Relaxed structures: Ga8P3As5

One point defect at a time was put into Ga8P3As5: P-on-Ga antisite (site 5 of 8); As vacancy (site 1 of 5); As vacancy (site 3 of 5). The perfect cell has 48 atoms. Its lattice was held, and the atoms relaxed.

Ga8P3As5 (R3m), relaxed in r2SCAN+D3(BJ):
{"group": "R3m", "cell": {"a": 3.932, "c": 76.989}, "sites": [["As", "3a", 0, 0, 0.0929], ["As", "3a", 0, 0, 0.2182], ["As", "3a", 0, 0, 0.4688], ["As", "3a", 0, 0, 0.5941], ["As", "3a", 0, 0, 0.9699], ["Ga", "3a", 0, 0, 0.0016], ["Ga", "3a", 0, 0, 0.1246], ["Ga", "3a", 0, 0, 0.2499], ["Ga", "3a", 0, 0, 0.3752], ["Ga", "3a", 0, 0, 0.5005], ["Ga", "3a", 0, 0, 0.6257], ["Ga", "3a", 0, 0, 0.7487], ["Ga", "3a", 0, 0, 0.874], ["P", "3a", 0, 0, 0.3446], ["P", "3a", 0, 0, 0.7182], ["P", "3a", 0, 0, 0.8434]]}

A neutral P-on-Ga antisite (site 5 of 8) in Ga8P3As5 (R3m), 48-atom cell, relaxed in r2SCAN:
48
Lattice="0 -6.8415 0 -5.9249 3.4207 0 -1.975 -1.1402 -25.8128" pbc="T T T"
As -3.951 -4.561 -23.478
As -5.924 -1.14 -23.478
As -1.975 -1.141 -23.478
Ga -1.975 -5.701 -22.638
Ga -3.95 -2.281 -22.631
Ga -5.925 1.14 -22.631
As -1.974 -5.701 -20.189
As -3.949 -2.28 -20.181
As -5.925 1.141 -20.181
Ga -5.927 -3.419 -19.338
Ga -1.974 -3.424 -19.338
Ga -3.946 0.002 -19.339
As -5.928 -3.418 -16.886
As -1.974 -3.425 -16.886
As -3.945 0.003 -16.887
Ga -3.954 -4.558 -16.038
Ga -5.919 -1.137 -16.038
Ga -1.975 -1.145 -16.038
P -4.029 -4.516 -13.681
P -1.976 -1.231 -13.681
P -5.844 -1.093 -13.683
P -1.975 -5.701 -12.995
Ga -3.949 -2.281 -12.939
Ga -5.925 1.141 -12.939
As -1.977 -5.702 -10.519
As -3.951 -2.281 -10.492
As -5.926 1.14 -10.492
Ga -5.918 -3.427 -9.657
Ga -1.976 -3.411 -9.657
Ga -3.96 -0.006 -9.657
As -5.93 -3.418 -7.207
As -1.975 -3.427 -7.207
As -3.945 0.003 -7.207
Ga -3.952 -4.56 -6.357
Ga -5.923 -1.139 -6.357
Ga -1.975 -1.143 -6.357
P -3.951 -4.561 -3.995
P -5.924 -1.14 -3.995
P -1.975 -1.142 -3.995
Ga -1.975 -5.701 -3.24
Ga -3.95 -2.281 -3.238
Ga -5.925 1.14 -3.238
P -1.975 -5.701 -0.872
P -3.95 -2.28 -0.871
P -5.925 1.14 -0.871
Ga -5.925 -3.421 -0.119
Ga -1.975 -3.421 -0.119
Ga -3.949 0.001 -0.119

A neutral P-on-Ga antisite (site 5 of 8) in Ga8P3As5 (R3m), 48-atom cell, relaxed in PBEsol:
48
Lattice="0 -6.8298 0 -5.9148 3.4149 0 -1.9716 -1.1383 -25.7474" pbc="T T T"
As -3.944 -4.553 -23.422
As -5.914 -1.138 -23.423
As -1.972 -1.139 -23.422
Ga -1.971 -5.691 -22.581
Ga -3.943 -2.277 -22.576
Ga -5.915 1.138 -22.576
As -1.97 -5.691 -20.135
As -3.943 -2.276 -20.129
As -5.914 1.139 -20.129
Ga -5.916 -3.414 -19.285
Ga -1.971 -3.417 -19.285
Ga -3.94 0.002 -19.287
As -5.915 -3.414 -16.837
As -1.971 -3.416 -16.837
As -3.941 0.001 -16.838
Ga -3.944 -4.553 -15.989
Ga -5.912 -1.137 -15.99
Ga -1.971 -1.139 -15.989
P -4.004 -4.519 -13.636
P -1.973 -1.208 -13.636
P -5.851 -1.101 -13.638
P -1.971 -5.691 -12.969
Ga -3.942 -2.277 -12.909
Ga -5.915 1.139 -12.909
As -1.973 -5.693 -10.508
As -3.944 -2.277 -10.468
As -5.916 1.138 -10.468
Ga -5.91 -3.42 -9.636
Ga -1.973 -3.408 -9.636
Ga -3.951 -0.005 -9.635
As -5.922 -3.411 -7.19
As -1.972 -3.423 -7.19
As -3.937 0.004 -7.19
Ga -3.947 -4.551 -6.34
Ga -5.911 -1.136 -6.34
Ga -1.972 -1.143 -6.34
P -3.945 -4.553 -3.983
P -5.914 -1.138 -3.983
P -1.972 -1.14 -3.983
Ga -1.972 -5.692 -3.236
Ga -3.944 -2.277 -3.232
Ga -5.915 1.138 -3.232
P -1.971 -5.691 -0.873
P -3.943 -2.276 -0.871
P -5.914 1.138 -0.871
Ga -5.915 -3.415 -0.125
Ga -1.972 -3.415 -0.125
Ga -3.942 0.001 -0.125

A neutral P-on-Ga antisite (site 5 of 8) in Ga8P3As5 (R3m), 48-atom cell, relaxed in r2SCAN+D3(BJ):
48
Lattice="0 -6.8109 0 -5.8984 3.4055 0 -1.9661 -1.1352 -25.6628" pbc="T T T"
As -3.933 -4.54 -23.34
As -5.897 -1.134 -23.34
As -1.966 -1.136 -23.34
Ga -1.966 -5.676 -22.503
Ga -3.932 -2.271 -22.497
Ga -5.899 1.135 -22.497
As -1.965 -5.675 -20.067
As -3.932 -2.27 -20.059
As -5.898 1.136 -20.059
Ga -5.9 -3.404 -19.22
Ga -1.966 -3.408 -19.22
Ga -3.929 0.002 -19.221
As -5.901 -3.403 -16.78
As -1.965 -3.409 -16.78
As -3.928 0.003 -16.782
Ga -3.936 -4.538 -15.937
Ga -5.892 -1.132 -15.937
Ga -1.966 -1.14 -15.937
P -4.013 -4.495 -13.592
P -1.967 -1.228 -13.592
P -5.815 -1.087 -13.593
P -1.966 -5.676 -12.936
Ga -3.932 -2.27 -12.862
Ga -5.898 1.136 -12.862
As -1.968 -5.677 -10.482
As -3.933 -2.271 -10.431
As -5.9 1.134 -10.431
Ga -5.894 -3.41 -9.61
Ga -1.967 -3.399 -9.61
Ga -3.94 -0.004 -9.609
As -5.906 -3.401 -7.172
As -1.966 -3.414 -7.172
As -3.925 0.004 -7.171
Ga -3.936 -4.539 -6.325
Ga -5.895 -1.133 -6.325
Ga -1.966 -1.139 -6.325
P -3.934 -4.54 -3.974
P -5.897 -1.134 -3.974
P -1.967 -1.137 -3.974
Ga -1.967 -5.676 -3.226
Ga -3.933 -2.27 -3.222
Ga -5.899 1.135 -3.222
P -1.966 -5.676 -0.868
P -3.932 -2.27 -0.866
P -5.898 1.135 -0.866
Ga -5.899 -3.406 -0.119
Ga -1.966 -3.405 -0.119
Ga -3.931 0.001 -0.119

A neutral As vacancy (site 1 of 5) in Ga8P3As5 (R3m), 48-atom cell, spin-polarized, relaxed in r2SCAN:
47
Lattice="0 -6.8415 0 -5.9249 3.4207 0 -1.975 -1.1402 -25.8128" pbc="T T T"
As -1.971 -1.157 -23.405
As -5.938 -1.128 -23.405
Ga -2.253 -5.564 -22.764
Ga -3.97 -2.589 -22.764
Ga -5.64 -5.537 -22.748
As -2 -5.693 -20.277
As -3.955 -2.306 -20.277
As -5.908 1.15 -20.267
Ga -5.927 -3.423 -19.413
Ga -1.982 -3.425 -19.417
Ga -3.952 -0.001 -19.413
As -5.936 -3.416 -16.945
As -1.969 -3.417 -16.947
As -3.952 -0.012 -16.945
Ga -3.952 -4.562 -16.108
Ga -5.927 -1.141 -16.085
Ga -1.977 -1.142 -16.085
P -3.952 -4.562 -13.722
P -5.926 -1.141 -13.708
P -1.976 -1.141 -13.708
Ga -1.978 -5.7 -12.957
Ga -3.95 -2.283 -12.957
Ga -5.925 1.14 -12.956
As -1.976 -5.7 -10.484
As -3.949 -2.282 -10.484
As -5.925 1.14 -10.484
Ga -5.925 -3.42 -9.636
Ga -1.974 -3.42 -9.631
Ga -3.95 0 -9.636
As -5.924 -3.42 -7.172
As -1.972 -3.419 -7.162
As -3.949 0.001 -7.172
Ga -3.951 -4.562 -6.316
Ga -5.92 -1.142 -6.315
Ga -1.974 -1.135 -6.315
P -3.952 -4.562 -3.938
P -5.916 -1.143 -3.937
P -1.973 -1.131 -3.937
Ga -1.972 -5.685 -3.175
Ga -3.934 -2.286 -3.175
Ga -5.934 1.135 -3.18
P -1.97 -5.702 -0.787
P -3.948 -2.276 -0.787
P -5.915 1.146 -0.795
Ga -1.966 -3.415 -0.129
Ga -5.919 -3.42 -0.009
Ga -3.946 0.004 -0.009

A neutral As vacancy (site 1 of 5) in Ga8P3As5 (R3m), 48-atom cell, spin-polarized, relaxed in PBEsol:
47
Lattice="0 -6.8298 0 -5.9148 3.4149 0 -1.9716 -1.1383 -25.7474" pbc="T T T"
As -5.913 -1.134 -23.336
As -1.966 -1.139 -23.336
Ga -5.593 -5.505 -22.743
Ga -2.277 -5.512 -22.736
Ga -3.94 -2.631 -22.736
As -1.992 -5.679 -20.252
As -3.942 -2.301 -20.252
As -5.893 1.151 -20.257
Ga -5.909 -3.419 -19.384
Ga -1.974 -3.416 -19.383
Ga -3.944 0.007 -19.384
As -5.926 -3.409 -16.917
As -1.961 -3.409 -16.917
As -3.943 -0.013 -16.917
Ga -3.944 -4.553 -16.079
Ga -5.915 -1.138 -16.05
Ga -1.972 -1.138 -16.05
P -3.944 -4.554 -13.696
P -5.915 -1.139 -13.678
P -1.972 -1.138 -13.678
Ga -1.974 -5.689 -12.928
Ga -3.943 -2.28 -12.928
Ga -5.914 1.139 -12.929
As -1.973 -5.69 -10.459
As -3.943 -2.279 -10.459
As -5.916 1.138 -10.459
Ga -5.916 -3.415 -9.607
Ga -1.972 -3.415 -9.598
Ga -3.944 -0.001 -9.607
As -5.916 -3.415 -7.146
As -1.971 -3.415 -7.132
As -3.944 -0.001 -7.146
Ga -3.948 -4.556 -6.284
Ga -5.911 -1.141 -6.283
Ga -1.972 -1.133 -6.283
P -3.953 -4.559 -3.91
P -5.907 -1.144 -3.909
P -1.973 -1.129 -3.909
Ga -1.973 -5.672 -3.151
Ga -3.927 -2.287 -3.151
Ga -5.933 1.128 -3.151
P -1.974 -5.693 -0.769
P -3.945 -2.278 -0.769
P -5.918 1.137 -0.769
Ga -1.975 -3.417 -0.054
Ga -3.945 -0.001 -0.007
Ga -0.002 -0.001 -0.007

A neutral As vacancy (site 1 of 5) in Ga8P3As5 (R3m), 48-atom cell, spin-polarized, relaxed in r2SCAN+D3(BJ):
47
Lattice="0 -6.8109 0 -5.8984 3.4055 0 -1.9661 -1.1352 -25.6628" pbc="T T T"
As -1.965 -1.153 -23.271
As -5.913 -1.125 -23.271
Ga -2.255 -5.535 -22.656
Ga -3.954 -2.591 -22.656
Ga -5.615 -5.512 -22.629
As -1.997 -5.666 -20.179
As -3.94 -2.302 -20.179
As -5.882 1.145 -20.162
Ga -5.906 -3.406 -19.314
Ga -1.976 -3.411 -19.316
Ga -3.936 -0.006 -19.314
As -5.912 -3.401 -16.858
As -1.961 -3.402 -16.858
As -3.935 -0.014 -16.858
Ga -3.936 -4.543 -16.025
Ga -5.902 -1.137 -15.998
Ga -1.969 -1.137 -15.998
P -3.935 -4.542 -13.649
P -5.9 -1.136 -13.632
P -1.968 -1.136 -13.632
Ga -1.97 -5.675 -12.885
Ga -3.933 -2.274 -12.885
Ga -5.899 1.135 -12.884
As -1.967 -5.674 -10.424
As -3.931 -2.272 -10.424
As -5.898 1.135 -10.424
Ga -5.898 -3.405 -9.578
Ga -1.965 -3.405 -9.571
Ga -3.932 0 -9.578
As -5.896 -3.404 -7.127
As -1.962 -3.403 -7.114
As -3.93 0.001 -7.127
Ga -3.933 -4.541 -6.271
Ga -5.891 -1.137 -6.27
Ga -1.964 -1.128 -6.27
P -3.935 -4.542 -3.904
P -5.884 -1.138 -3.903
P -1.962 -1.122 -3.903
Ga -5.909 1.129 -3.15
Ga -1.961 -5.653 -3.143
Ga -3.91 -2.277 -3.143
P -1.957 -5.665 -0.766
P -3.919 -2.268 -0.766
P -5.891 1.14 -0.777
Ga -5.889 -3.403 -0.015
Ga -1.95 -3.396 -0.047
Ga -3.925 0.007 -0.015

A neutral As vacancy (site 3 of 5) in Ga8P3As5 (R3m), 48-atom cell, spin-polarized, relaxed in r2SCAN:
47
Lattice="0 -6.8415 0 -5.9249 3.4207 0 -1.975 -1.1402 -25.8128" pbc="T T T"
As -4.086 -4.64 -23.403
As -6.012 -1.192 -23.413
As -2.063 -1.19 -23.413
Ga -2.08 -5.733 -22.588
Ga -4.03 -2.356 -22.588
Ga -6.071 1.056 -22.476
As -2.137 -5.756 -20.137
As -4.078 -2.393 -20.137
As -6.169 0.999 -19.968
Ga -6.088 -3.485 -19.331
Ga -4.087 -0.109 -19.331
Ga -2.266 -3.589 -18.965
As -5.854 -3.317 -16.914
As -3.825 0.009 -16.914
Ga -3.541 -4.325 -16.485
Ga -1.816 -1.203 -16.062
Ga -5.9 -0.971 -16.062
P -3.77 -4.457 -13.959
P -5.816 -1.061 -13.715
P -1.852 -1.086 -13.715
Ga -5.749 1.242 -13.051
Ga -1.888 -5.605 -13.021
Ga -3.823 -2.253 -13.021
As -5.825 1.198 -10.566
As -1.909 -5.659 -10.548
As -3.88 -2.244 -10.548
Ga -5.857 -3.38 -9.687
Ga -1.894 -3.374 -9.71
Ga -3.88 0.038 -9.687
As -5.899 -3.403 -7.224
As -1.942 -3.402 -7.237
As -3.921 0.013 -7.224
Ga -3.925 -4.547 -6.371
Ga -5.903 -1.125 -6.364
Ga -1.951 -1.129 -6.364
P -3.963 -4.568 -3.99
P -5.938 -1.147 -3.988
P -1.987 -1.149 -3.988
Ga -1.993 -5.712 -3.221
Ga -3.968 -2.29 -3.221
Ga -5.945 1.129 -3.214
P -2.024 -5.734 -0.84
P -4.003 -2.307 -0.84
P -5.983 1.107 -0.827
Ga -2.048 -3.463 -0.064
Ga -4.005 -0.027 -0.071
Ga -0.051 -0.034 -0.071

A neutral As vacancy (site 3 of 5) in Ga8P3As5 (R3m), 48-atom cell, spin-polarized, relaxed in PBEsol:
47
Lattice="0 -6.8298 0 -5.9148 3.4149 0 -1.9716 -1.1383 -25.7474" pbc="T T T"
As -4.067 -4.624 -23.337
As -5.98 -1.182 -23.345
As -2.043 -1.173 -23.345
Ga -2.06 -5.705 -22.515
Ga -3.999 -2.346 -22.515
Ga -6.047 1.062 -22.407
As -2.114 -5.721 -20.064
As -4.04 -2.385 -20.064
As -6.148 1.004 -19.909
Ga -6.06 -3.473 -19.273
Ga -4.066 -0.096 -19.273
Ga -2.233 -3.566 -18.853
As -5.853 -3.306 -16.86
As -3.818 -0.001 -16.86
Ga -3.547 -4.324 -16.426
Ga -1.808 -1.283 -16.06
Ga -5.958 -0.924 -16.06
P -3.786 -4.462 -13.934
P -5.83 -1.065 -13.706
P -1.866 -1.101 -13.706
Ga -1.901 -5.61 -13.012
Ga -3.837 -2.256 -13.012
Ga -5.761 1.227 -13.028
As -1.919 -5.661 -10.538
As -3.89 -2.246 -10.538
As -5.828 1.188 -10.548
Ga -5.86 -3.38 -9.669
Ga -1.905 -3.376 -9.7
Ga -3.885 0.03 -9.669
As -5.894 -3.399 -7.208
As -1.945 -3.399 -7.227
As -3.919 0.01 -7.208
Ga -3.922 -4.541 -6.354
Ga -5.898 -1.124 -6.347
Ga -1.951 -1.131 -6.347
P -3.953 -4.559 -3.976
P -5.925 -1.142 -3.974
P -1.98 -1.145 -3.974
Ga -1.985 -5.7 -3.212
Ga -3.957 -2.284 -3.212
Ga -5.93 1.13 -3.202
P -2.01 -5.719 -0.835
P -3.986 -2.296 -0.835
P -5.963 1.111 -0.818
Ga -2.033 -3.451 -0.062
Ga -3.985 -0.021 -0.067
Ga -0.039 -0.026 -0.067

A neutral As vacancy (site 3 of 5) in Ga8P3As5 (R3m), 48-atom cell, spin-polarized, relaxed in r2SCAN+D3(BJ):
47
Lattice="0 -6.8109 0 -5.8984 3.4055 0 -1.9661 -1.1352 -25.6628" pbc="T T T"
As -4.068 -4.619 -23.262
As -5.98 -1.185 -23.271
As -2.05 -1.181 -23.271
Ga -2.068 -5.702 -22.45
Ga -4.006 -2.345 -22.45
Ga -6.043 1.052 -22.335
As -2.123 -5.723 -20.011
As -4.051 -2.383 -20.011
As -6.141 0.995 -19.841
Ga -6.057 -3.468 -19.213
Ga -4.066 -0.106 -19.213
Ga -2.25 -3.569 -18.827
As -5.831 -3.295 -16.808
As -3.803 0.003 -16.808
Ga -3.527 -4.307 -16.386
Ga -1.798 -1.241 -15.987
Ga -5.906 -0.937 -15.987
P -3.757 -4.439 -13.885
P -5.797 -1.055 -13.646
P -1.846 -1.088 -13.646
Ga -1.882 -5.585 -12.957
Ga -3.812 -2.243 -12.957
Ga -5.727 1.234 -12.98
As -1.902 -5.637 -10.496
As -3.866 -2.235 -10.496
As -5.8 1.192 -10.51
Ga -1.887 -3.36 -9.663
Ga -5.833 -3.364 -9.635
Ga -3.864 0.036 -9.635
As -5.873 -3.387 -7.184
As -1.934 -3.387 -7.202
As -3.904 0.013 -7.184
Ga -3.907 -4.526 -6.336
Ga -5.878 -1.12 -6.329
Ga -1.942 -1.125 -6.329
P -3.945 -4.548 -3.965
P -5.911 -1.141 -3.964
P -1.978 -1.144 -3.964
Ga -1.983 -5.686 -3.202
Ga -3.95 -2.28 -3.202
Ga -5.917 1.124 -3.194
P -2.013 -5.708 -0.831
P -3.984 -2.295 -0.831
P -5.955 1.102 -0.817
Ga -2.037 -3.447 -0.061
Ga -3.984 -0.025 -0.067
Ga -0.048 -0.032 -0.067
